Cubic MoGa7 from first principles

This crystal was derived from MoZn7 (Fm-3m) by replacing Zn by Ga.

Method
The geometry is from PBEsol (GPAW, 500 eV cutoff) under symmetry constraints. Values from the machine-learned potential PET-OMat-S follow a separate relaxation.

Computing times, on virtual CPUs of a shared server
Method | k-points | One run
PBEsol (GPAW) | 8×8×8 | 66 s on 2 CPUs
PET-OMat-S | n/a | under 1 s on 1 CPU
One run is the wall time to compute the 8-atom cell from scratch, at fixed geometry with those k-points, plus any analysis of its bands, orbitals and charges, which differs between methods.

A machine-learned potential finds that this structure, once disturbed, distorts and gains at least 104 meV per atom. The density of states is a broadened average over interpolated bands, and can be 20% or more from the value at the Fermi level itself.

Structure
The crystal is cubic (Fm-3m). Its primitive cell in POSCAR format:
MoGa7
1.0
0 4.0025 4.0025
4.0025 0 4.0025
4.0025 4.0025 0
Ga Mo
7 1
Direct
0 0 0.5
0.5 0 0.5
0 0.5 0.5
0.5 0.5 0
0 0.5 0
0.5 0 0
0.5 0.5 0.5
0 0 0

Properties
Method | Formation energy (eV/atom) | Volume per atom (Å³) | Bulk modulus (GPa) | Density of states at E_F (states/eV per atom)
PBEsol | 0.053 | 16.03 | n/a | 0.70
PET-OMat-S | 0.097 | 16.44 | 88 | n/a

It has no band gap in PBEsol, and the states at the Fermi level are mainly Mo d and Ga p.

Stability
At 0 K, PET-OMat-S finds it unstable, with imaginary vibration in a supercell of 64 atoms (down to 113i cm⁻¹). In PBEsol it is unstable against its elements.